Relaxed structures: Cu2InAlO4

Films of Cu2InAlO4 with (11-20) faces were cut to different thicknesses. Each has the bulk's composition, and bare surfaces. The in-plane lattice was held at the bulk's, and all atoms relaxed.

The (11-20) surface of Cu2InAlO4 (P-3m1), 4.7 Å film, relaxed in PBE (VASP):
24
Lattice="11.6681 0 0 0 5.3877 0 0 0 16.1106" pbc="T T F"
O 7.01 1.018 6.364
In 5.834 2.694 6.398
O 4.658 4.369 6.364
Cu 8.863 1.181 6.575
O 10.752 1.173 6.598
O 0.916 4.215 6.598
Cu 2.805 4.207 6.575
Al 0 2.694 6.806
Al 0 0 8.055
In 5.834 0 8.055
O 1.016 1.698 8.055
Cu 2.871 1.8 8.055
O 4.701 1.773 8.055
O 6.967 3.615 8.055
Cu 8.798 3.588 8.055
O 10.652 3.689 8.055
Al 0 2.694 9.304
Cu 8.863 1.181 9.535
O 10.752 1.173 9.513
O 0.916 4.215 9.513
Cu 2.805 4.207 9.535
O 7.01 1.018 9.746
In 5.834 2.694 9.713
O 4.658 4.369 9.746

The (11-20) surface of Cu2InAlO4 (P-3m1), 6.2 Å film, relaxed in PBE (VASP):
32
Lattice="11.6681 0 0 0 5.3877 0 0 0 17.6659" pbc="T T F"
O 6.969 1.009 6.23
O 4.699 4.378 6.23
O 10.673 1.336 6.344
O 0.995 4.052 6.344
Cu 8.797 1.253 6.404
In 5.834 2.694 6.389
Cu 2.871 4.134 6.404
Al 0 2.694 7.041
Al 0 0 7.076
O 1.005 1.362 7.765
O 10.663 4.026 7.765
In 5.834 0 7.871
Cu 2.844 1.565 7.996
O 4.69 1.789 8.032
O 6.978 3.598 8.032
Cu 8.824 3.823 7.996
O 6.978 0.904 9.634
O 4.69 4.483 9.634
Cu 8.824 1.129 9.67
Cu 2.844 4.259 9.67
In 5.834 2.694 9.795
O 10.663 1.332 9.901
O 1.005 4.056 9.901
Al 0 0 10.625
Al 0 2.694 10.59
In 5.834 0 11.276
O 0.995 1.358 11.322
Cu 2.871 1.441 11.261
Cu 8.797 3.947 11.261
O 10.673 4.03 11.322
O 4.699 1.685 11.436
O 6.969 3.703 11.436

The (11-20) surface of Cu2InAlO4 (P-3m1), 7.8 Å film, relaxed in PBE (VASP):
40
Lattice="11.6681 0 0 0 5.3877 0 0 0 19.2212" pbc="T T F"
O 7.038 1.025 6.235
O 4.63 4.362 6.235
In 5.834 2.694 6.282
Cu 8.881 1.18 6.583
Cu 2.787 4.208 6.583
O 10.768 1.161 6.717
O 0.9 4.227 6.717
Al 0 2.694 7.001
In 5.834 0 7.842
O 4.697 1.799 7.922
O 6.971 3.588 7.922
Al 0 0 8.078
O 0.995 1.759 8.22
Cu 2.863 1.818 8.15
Cu 8.805 3.569 8.15
O 10.673 3.629 8.22
O 6.956 0.862 9.611
Cu 8.832 0.907 9.611
O 10.728 0.899 9.611
Al 0 2.694 9.611
In 5.834 2.694 9.611
O 0.94 4.488 9.611
Cu 2.836 4.481 9.611
O 4.712 4.526 9.611
O 0.995 1.759 11.001
O 10.673 3.629 11.001
Al 0 0 11.144
Cu 2.863 1.818 11.071
Cu 8.805 3.569 11.071
O 4.697 1.799 11.299
O 6.971 3.588 11.299
In 5.834 0 11.379
Al 0 2.694 12.22
O 10.768 1.161 12.504
O 0.9 4.227 12.504
Cu 8.881 1.18 12.638
Cu 2.787 4.208 12.638
In 5.834 2.694 12.939
O 7.038 1.025 12.986
O 4.63 4.362 12.986
